Relaxed structures: WTiO4

A uniaxial stress strained WTiO4 along [001]. Positive strain is tensile. Indices refer to the conventional cell of the ordered crystal (Cmmm). On the tetragonal axes of the simpler crystal in which Ti and W aren't told apart, [001] is of the type <001>. The atoms and the rest of the lattice relaxed, so that the only stress is the imposed one.

WTiO4 (Cmmm), -1% uniaxial strain along [001], relaxed in PBEsol (VASP):
{"group": "Cmmm", "cell": {"a": 6.65, "b": 6.881, "c": 2.812}, "sites": [["O", "4g", 0.2057, 0, 0], ["O", "4j", 0, 0.29, 0.5], ["Ti", "2d", 0, 0, 0.5], ["W", "2b", 0, 0.5, 0]]}

WTiO4 (Cmmm), -0.5% uniaxial strain along [001], relaxed in PBEsol (VASP):
{"group": "Cmmm", "cell": {"a": 6.64, "b": 6.87, "c": 2.826}, "sites": [["O", "4g", 0.2053, 0, 0], ["O", "4j", 0, 0.2904, 0.5], ["Ti", "2d", 0, 0, 0.5], ["W", "2b", 0, 0.5, 0]]}

WTiO4 (Cmmm), +0.5% uniaxial strain along [001], relaxed in PBEsol (VASP):
{"group": "Cmmm", "cell": {"a": 6.621, "b": 6.848, "c": 2.855}, "sites": [["O", "4g", 0.2044, 0, 0], ["O", "4j", 0, 0.2913, 0.5], ["Ti", "2d", 0, 0, 0.5], ["W", "2b", 0, 0.5, 0]]}

WTiO4 (Cmmm), +1% uniaxial strain along [001], relaxed in PBEsol (VASP):
{"group": "Cmmm", "cell": {"a": 6.612, "b": 6.837, "c": 2.869}, "sites": [["O", "4g", 0.204, 0, 0], ["O", "4j", 0, 0.2918, 0.5], ["Ti", "2d", 0, 0, 0.5], ["W", "2b", 0, 0.5, 0]]}

WTiO4 (Cmmm), +1% uniaxial strain along [001], other dimensions held, relaxed in PBEsol (VASP):
{"group": "Cmmm", "cell": {"a": 6.631, "b": 6.859, "c": 2.869}, "sites": [["O", "4g", 0.2042, 0, 0], ["O", "4j", 0, 0.292, 0.5], ["Ti", "2d", 0, 0, 0.5], ["W", "2b", 0, 0.5, 0]]}
